Relaxed structures: LuTiSi

In LuTiSi, every Lu atom was replaced by Y or Dy. Each began in the structure of LuTiSi, and the atoms and the lattice relaxed within its symmetry.

LuTiSi (P4/nmm), relaxed in PBE (our DFT code):
{"group": "P4/nmm", "origin": 2, "cell": {"a": 3.98, "c": 7.4}, "sites": [["Lu", "2c", 0.25, 0.25, 0.3445], ["Si", "2c", 0.25, 0.25, 0.7534], ["Ti", "2a", 0.25, 0.75, 0]]}

LuTiSi (P4/nmm), relaxed in PBEsol+U (VASP):
{"group": "P4/nmm", "origin": 2, "cell": {"a": 3.93, "c": 7.334}, "sites": [["Lu", "2c", 0.25, 0.25, 0.3448], ["Si", "2c", 0.25, 0.25, 0.7525], ["Ti", "2a", 0.25, 0.75, 0]]}

YTiSi (P4/nmm), spin-polarized, relaxed in PBEsol+U (VASP):
{"group": "P4/nmm", "origin": 2, "cell": {"a": 3.994, "c": 7.505}, "sites": [["Si", "2c", 0.25, 0.25, 0.7627], ["Ti", "2a", 0.25, 0.75, 0], ["Y", "2c", 0.25, 0.25, 0.3443]]}

YTiSi (P4/nmm), spin-polarized, relaxed in r2SCAN (our DFT code) (doubtful):
{"group": "P4/nmm", "origin": 2, "cell": {"a": 4.021, "c": 7.672}, "sites": [["Si", "2c", 0.25, 0.25, 0.7643], ["Ti", "2a", 0.25, 0.75, 0], ["Y", "2c", 0.25, 0.25, 0.3483]]}

DyTiSi (P4/nmm), spin-polarized, relaxed in PBE (our DFT code):
{"group": "P4/nmm", "origin": 2, "cell": {"a": 4.059, "c": 7.584}, "sites": [["Dy", "2c", 0.25, 0.25, 0.3457], ["Si", "2c", 0.25, 0.25, 0.7681], ["Ti", "2a", 0.25, 0.75, 0]]}

DyTiSi (P4/nmm), spin-polarized, relaxed in r2SCAN (our DFT code) (doubtful):
{"group": "P4/nmm", "origin": 2, "cell": {"a": 4.038, "c": 7.684}, "sites": [["Dy", "2c", 0.25, 0.25, 0.3513], ["Si", "2c", 0.25, 0.25, 0.7701], ["Ti", "2a", 0.25, 0.75, 0]]}
